Crystal record: Mn3PdFe3 (R3)

This crystal was built from Co3PdNi3 (R3; itself made from Ni by substitution) by replacing Ni by Fe, then replacing Co by Mn.

PBEsol: plane-wave DFT (Quantum ESPRESSO), gave the structure
PET-OMat-S: machine-learned potential, relaxed for itself

Computing times, on virtual CPUs of a shared server
Method | k-points | One run
PBEsol (Quantum ESPRESSO) | 8×8×8 | 1.9 min on 8 CPUs
PET-OMat-S | n/a | under 1 s on 1 CPU
One run is the wall time to compute the 7-atom cell from scratch, at fixed geometry with those k-points, plus any analysis of its bands, orbitals and charges, which differs between methods.

The properties listed below are for a state without spin. A further run found that under PBEsol a magnetic state lies lower, so the missing moment comes from the set-up and isn't that functional's prediction. The formation energy's elemental references include antiferromagnetic fcc Mn. The density of states is a broadened average over interpolated bands, and can be 20% or more from the value at the Fermi level itself.

data_Mn3PdFe3
_symmetry_space_group_name_H-M 'R3'
_symmetry_Int_Tables_number 146
_cell_length_a 6.541
_cell_length_b 6.541
_cell_length_c 6.127
_cell_angle_alpha 90
_cell_angle_beta 90
_cell_angle_gamma 120
loop_
_atom_site_label
_atom_site_fract_x
_atom_site_fract_y
_atom_site_fract_z
Mn1 0.1077 0.6301 0.3194
Fe1 0.1428 0.4395 0.0133
Pd1 0 0 0.002

At 0 K, PET-OMat-S finds no imaginary vibration in a supercell of 56 atoms. In PBEsol it is unstable against its elements, as long as it has no moment.

Formation energy (eV/atom): PBEsol gives 0.119, PET-OMat-S gives 0.084
Volume per atom (Å³): PBEsol gives 10.81, PET-OMat-S gives 12.20
Bulk modulus (GPa): PET-OMat-S gives 109
Density of states at E_F (states/eV per atom): PBEsol gives 1.38

It has no band gap in PBEsol, and the states at the Fermi level are mainly Fe d and Mn d.